Relaxed structures from a DFT study of interstitial Al in CaF2 (Fm-3m)

They can include metastable forms and reference structures, such as a clean host or a free molecule. Learned potentials proposed many of the starting structures, and made any amorphous part.

A periodic cell (AlCa20F40, charge -5), relaxed in DD-RSH-CAM:
61
Lattice="-2.7192 5.4383 8.1575 8.1575 5.4383 2.7192 -8.1575 5.4383 -2.7192" pbc="T T T"
F -4.183 6.91 -1.335
F -4.128 4.237 -1.241
Ca -2.719 2.836 -0.003
Ca -2.719 8.274 -0.003
Ca -5.575 5.749 0.147
F -5.926 7.945 0.495
F 1.31 1.462 1.096
F -1.31 4.237 1.234
F 1.326 4.285 1.344
F -1.254 6.91 1.329
F -1.337 9.644 1.296
F -4.016 4.204 1.379
F 4.057 4.205 1.417
F -3.792 6.842 1.358
F -3.958 9.67 1.405
F 1.394 9.723 1.369
F 4.075 6.846 1.644
F 1.41 6.901 1.618
Ca -0.008 2.771 2.556
Ca 0.029 8.393 2.604
Ca -2.573 5.479 2.748
F -5.968 6.107 2.698
Ca -5.279 8.208 2.708
Al -8.159 9.077 2.719
Ca 2.691 5.479 2.863
Ca -2.561 11.192 2.864
F -0.04 11.546 3.246
F 6.801 6.847 3.788
F -1.314 7.09 3.921
F -3.816 6.904 4.025
F -1.384 9.543 4.038
F 1.402 9.553 4.045
F -4.063 9.725 4.039
F 1.514 7.096 4.121
F -4.34 12.343 4.127
F 4.107 6.907 4.183
F -5.931 7.955 4.953
Ca 0 6.274 5.435
Ca -2.832 8.393 5.407
Ca -5.585 10.916 5.403
Ca 0.001 10.999 5.435
Ca -2.877 13.648 5.443
Ca 2.833 8.394 5.464
F -2.188 11.547 5.451
F 5.931 7.958 5.917
F -4.106 6.906 6.688
F -1.513 7.095 6.751
F 1.384 9.544 6.833
F -4.141 9.642 6.772
F -1.402 9.552 6.824
F 4.063 9.726 6.832
F -4.364 12.281 6.792
F 1.314 7.091 6.951
F 0.034 11.546 7.625
F -2.231 13.383 7.657
Ca -2.691 5.48 8.008
Ca -2.581 11.187 8.005
Ca 2.562 11.191 8.008
Ca -0.03 8.393 8.268
Ca 0.008 13.647 8.313
F 3.959 9.671 9.466

A periodic cell (AlCa20F40, charge -2, net moment 1 μB), relaxed in DD-RSH-CAM:
61
Lattice="-2.7192 5.4383 8.1575 8.1575 5.4383 2.7192 -8.1575 5.4383 -2.7192" pbc="T T T"
F -6.774 6.703 -1.42
Ca -5.294 5.468 -0.075
Ca -2.655 2.631 -0.017
Ca -2.663 8.108 -0.039
F -5.997 8.397 0.509
F 1.225 4.098 1.207
F -1.346 9.494 1.177
F -4.137 4.036 1.304
F -1.403 4.005 1.289
F -3.862 6.692 1.285
F -1.302 6.667 1.326
F -3.87 9.462 1.409
F 4.167 6.602 1.555
F 1.425 9.538 1.556
F -6.357 5.836 1.779
F 1.496 6.793 2.027
Ca 0.003 2.674 2.528
Ca -0.126 8.213 2.487
Ca -5.316 7.893 2.59
Ca 2.831 5.152 2.737
Ca -2.612 5.324 2.673
Ca -2.727 10.954 2.711
Al -8.218 8.816 2.898
F -1.112 9.844 3.762
F -0.561 4.511 3.931
F 6.952 6.668 3.866
F -1.468 7.056 3.932
F -3.961 6.604 3.988
F -4.158 9.375 4.046
F 4.268 6.858 4.09
F -4.258 12.057 4.089
F -6.345 7.294 4.529
F 0.931 8.257 4.453
F 2.084 5.832 4.658
Ca 0.09 6.252 5.298
Ca -2.848 8.133 5.41
Ca -5.536 10.756 5.369
Ca 2.879 8.073 5.467
Ca -2.911 13.308 5.482
Ca -0.054 10.742 5.589
F -2.23 11.243 5.708
F 6.18 7.532 6.123
F -1.255 9.109 6.619
F -4.084 6.757 6.704
F -1.496 6.694 6.751
F -6.765 9.405 6.766
F -4.096 9.441 6.775
F 4.262 9.411 6.765
F 1.543 9.564 6.773
F -4.367 12.105 6.775
F -6.843 12.183 6.762
F 1.351 6.963 6.951
F -0.388 11.271 7.737
F -2.248 13.231 7.855
Ca -2.651 10.936 7.954
Ca 2.741 10.872 8.134
Ca -2.62 16.148 8.062
Ca -0.017 8.198 8.24
Ca -0.052 13.302 8.498
F 4.102 9.492 9.411
F 1.444 9.402 9.483

A periodic cell (AlCa20F40, charge -1), relaxed in HSE06:
61
Lattice="-2.7192 5.4383 8.1575 8.1575 5.4383 2.7192 -8.1575 5.4383 -2.7192" pbc="T T T"
F -6.815 6.562 -1.563
Ca -2.718 2.667 -0.066
Ca -5.268 5.549 -0.059
Ca -2.748 8.136 0.021
F -5.846 7.78 0.395
F -3.953 4.032 1.246
F -1.304 3.989 1.251
F 1.369 4.069 1.265
F -1.373 6.683 1.322
F 4.046 4.097 1.436
F -3.878 6.682 1.444
F 4.019 6.767 1.449
F -4.152 9.538 1.415
F -1.518 9.525 1.435
F 1.339 6.625 1.479
F 1.536 9.443 1.802
Ca 0.155 2.591 2.414
Al -8.284 8.685 2.42
Ca -0.079 8.087 2.501
Ca -2.635 5.291 2.725
Ca -5.333 8.001 2.659
Ca -2.825 10.913 2.706
Ca 2.684 5.376 2.771
F -6.39 9.89 3.516
F -1.558 3.451 3.782
F 0.703 4.537 3.858
F -1.361 6.659 4.005
F -4.208 12.307 4.036
F 6.785 6.714 4.074
F -4.015 6.751 4.095
F 4.039 6.807 4.085
F 1.393 7.234 4.079
F -3.891 9.466 4.085
F -1.006 9.256 4.166
F -1.755 11.784 4.387
F 1.802 10.321 4.47
Ca -5.389 10.831 5.332
Ca -2.675 8.12 5.418
Ca 2.771 8.386 5.437
Ca 0.154 5.994 5.491
Ca -0.053 10.886 5.523
Ca -2.89 13.473 5.599
F -6.779 9.496 6.56
F -4.099 9.443 6.738
F -6.7 12.23 6.736
F -4.073 6.747 6.813
F -1.392 6.796 6.804
F -1.396 9.411 6.816
F 4.081 9.566 6.827
F -4.149 12.102 6.793
F 1.418 7.048 6.884
F 1.305 9.603 6.92
F -1.293 12.024 6.948
F 1.473 12.404 6.996
F -2.443 13.933 8.031
Ca -2.745 10.824 8.128
Ca -2.778 16.143 8.097
Ca 0.024 8.188 8.249
Ca 2.68 10.928 8.172
Ca -0.192 13.511 8.281
F 3.893 9.52 9.448

A periodic cell (AlCa20F40, charge -1), relaxed in DD-RSH-CAM:
61
Lattice="-2.7192 5.4383 8.1575 8.1575 5.4383 2.7192 -8.1575 5.4383 -2.7192" pbc="T T T"
F -6.839 6.58 -1.571
Ca -2.719 2.659 -0.06
Ca -5.288 5.534 -0.054
Ca -2.734 8.112 0.009
F -5.888 7.72 0.422
F -3.951 4.027 1.259
F -1.31 3.979 1.257
F 1.354 4.05 1.292
F -1.369 6.679 1.327
F 4.048 4.079 1.434
F -3.882 6.673 1.437
F -4.149 9.515 1.402
F -1.52 9.518 1.413
F 1.339 6.615 1.483
F 4.027 6.742 1.467
F 1.519 9.455 1.757
Ca 0.118 2.567 2.433
Al -8.251 8.779 2.426
Ca -0.081 8.102 2.494
Ca -2.634 5.302 2.731
Ca -5.317 8.004 2.669
Ca -2.822 10.889 2.695
Ca 2.694 5.359 2.76
F -6.372 9.917 3.493
F -1.512 3.524 3.816
F 0.725 4.569 3.912
F -1.353 6.691 4.002
F 6.765 6.707 4.053
F -4.011 6.751 4.095
F 4.021 6.786 4.098
F 1.379 7.285 4.08
F -1.073 9.281 4.142
F -3.905 9.468 4.09
F -4.172 12.279 4.06
F -1.662 11.848 4.256
F 1.761 10.26 4.445
Ca -5.407 10.83 5.339
Ca -2.69 8.131 5.426
Ca 2.788 8.377 5.445
Ca 0.169 6.073 5.49
Ca -0.066 10.886 5.522
Ca -2.858 13.447 5.596
F -6.779 9.472 6.576
F -4.101 9.439 6.746
F -6.72 12.215 6.747
F -4.068 6.735 6.807
F -1.367 6.875 6.797
F -1.401 9.443 6.825
F 4.092 9.553 6.817
F -4.154 12.093 6.789
F 1.444 7.063 6.899
F 1.308 9.609 6.92
F -1.343 12.025 6.909
F 1.483 12.375 7.027
F -2.452 13.908 8.042
Ca -2.754 10.817 8.142
Ca -2.767 16.128 8.096
Ca 2.702 10.905 8.179
Ca 0.014 8.192 8.255
Ca -0.201 13.478 8.286
F 3.905 9.495 9.445

A periodic cell (AlCa20F40, charge +1), relaxed in DD-RSH-CAM:
61
Lattice="-2.7192 5.4383 8.1575 8.1575 5.4383 2.7192 -8.1575 5.4383 -2.7192" pbc="T T T"
F -6.794 6.714 -1.455
F -4.108 6.767 -1.364
Ca -5.404 5.367 -0.078
Ca -2.719 2.66 -0.003
Ca -2.719 8.099 -0.003
Ca -0.035 5.367 0.073
F -6.625 6.753 1.189
F -4.049 4.056 1.305
F 1.345 9.444 1.252
F -1.409 9.494 1.328
F 4.128 4.055 1.386
F -3.987 6.714 1.353
F 1.355 6.714 1.449
F 4.08 6.715 1.45
F -1.331 6.766 1.359
F -4.167 9.422 1.367
F -1.349 3.983 1.453
F 1.374 4.006 1.462
Ca 0.011 2.508 2.58
Ca -2.665 5.417 2.71
Ca -5.303 7.947 2.72
Ca -0.018 8.244 2.67
Al -8.157 8.814 2.716
Ca -2.793 10.809 2.682
Ca 2.726 5.414 2.77
F -9.352 9.662 3.924
F -6.969 9.691 3.893
F -1.53 12.202 3.9
F 6.796 6.714 3.983
F -1.379 6.96 4.021
F 1.344 9.572 4.039
F -3.986 6.715 4.078
F 4.077 6.767 4.106
F 1.416 6.952 4.057
F -4.193 9.444 4.091
F -1.4 9.579 4.093
F -4.171 12.153 4.075
F 1.194 4.225 4.229
F -1.19 4.254 4.26
Ca 0 6.066 5.436
Ca 2.768 8.244 5.418
Ca -5.493 10.856 5.442
Ca 0 11.014 5.436
Ca -2.855 13.386 5.432
Ca -2.768 8.244 5.453
F -6.809 9.421 6.699
F -4.078 6.767 6.765
F -1.416 6.951 6.814
F 4.192 9.444 6.78
F -4.109 9.494 6.847
F -1.344 9.571 6.833
F 1.4 9.579 6.779
F -4.171 12.152 6.799
F 1.379 6.96 6.85
F -1.532 12.191 6.962
F 1.529 12.201 6.971
Ca 0.017 8.244 8.202
Ca 2.793 10.809 8.189
Ca -0.011 13.385 8.291
F 4.166 9.422 9.504
Ca 5.431 10.852 10.82
